FeIrPtGa (F-43m)

This crystal was built from FeIrNiGa (F-43m) by replacing Ni by Pt.

Method
Our DFT code relaxed the cell in r2SCAN, with our DFT code's soft PAW datasets, plane waves to 500 eV, Gaussian smearing of 0.1 eV. A copy was also relaxed with the hybrid HSE06 (our DFT code) and PBEsol (our DFT code).

Computing times, on virtual CPUs of a shared AMD EPYC server
Method | k-points | One run
r2SCAN (our DFT code) | 10×10×10 | 54 s on 1 CPU
r2SCAN (VASP) | 10×10×10 | not given
PBEsol (our DFT code) | 10×10×10 | 31 s on 1 CPU
TM (VASP) | 10×10×10 | not given
r2SCAN+rVV10 (our DFT code) | 10×10×10 | 33 s on 1 CPU
HSE12s (our DFT code) | 8×8×8 | 81 s on 6 CPUs
HSE06 (our DFT code) | 8×8×8 | 53 s on 6 CPUs
PBEsol+DMFT (w2dynamics) | 18×18×18 | not given
One run is the wall time to compute the 4-atom cell from scratch, at fixed geometry with those k-points, plus any analysis of its bands, orbitals and charges, which differs between methods. DMFT's k-points and times are for primitive cells, which can have fewer atoms, and one run covers its bands and all the iterations of its loop.

A machine-learned potential finds that this structure, once disturbed, distorts and gains at least 67 meV per atom. HSE06 tends to make a metal's bands too wide and its moments too large, so a GGA is often nearer to measurement. The density of states is a broadened average over interpolated bands, and can be 20% or more from the value at the Fermi level itself. Bulk FeIrPtGa was computed with parallel spins. At its relaxed geometry under PBEsol, the lower of two antiparallel starts ends about 40 meV per magnetic atom higher, and no other order was tried.

Structure
data_FeIrPtGa
_symmetry_space_group_name_H-M 'F-43m'
_symmetry_Int_Tables_number 216
_cell_length_a 6.079
_cell_length_b 6.079
_cell_length_c 6.079
_cell_angle_alpha 90
_cell_angle_beta 90
_cell_angle_gamma 90
loop_
_atom_site_label
_atom_site_fract_x
_atom_site_fract_y
_atom_site_fract_z
Fe1 0 0 0
Pt1 0.25 0.25 0.25
Ga1 0 0 0.5
Ir1 0.25 0.25 0.75

Stability
At 0 K, PBEsol finds it unstable against strain.

Properties
Formation energy (eV/atom): r2SCAN gives −0.326, HSE06 gives −0.487, PBEsol gives −0.209
Spin moment per atom (μB): r2SCAN gives 0.93, HSE06 gives 0.96, PBEsol gives 0.87
Volume per atom (Å³): r2SCAN gives 14.04, HSE06 gives 14.11, PBEsol gives 13.76
Density of states at E_F (states/eV per atom): r2SCAN gives 0.75, HSE06 gives 0.50, PBEsol gives 1.06
Highest phonon at Γ (cm⁻¹): PBEsol gives 209

It has no band gap in r2SCAN, and the states at the Fermi level are mainly Fe d and Ir d. It has none in HSE12s or HSE06 either. The hybrid HSE12s in our DFT code disagrees on the spin moment per atom, giving 1.25 μB. Dynamical mean-field theory (PBEsol+DMFT in w2dynamics; U = 6.6 eV and J = 0.82 eV on Fe d) describes the paramagnet at 600 K. Such results depend on U and J. The paramagnet is a metal whose carriers scatter strongly off the large moments of Fe, so no mass enhancement is given. It has unscreened d moments of up to 2.8 μB.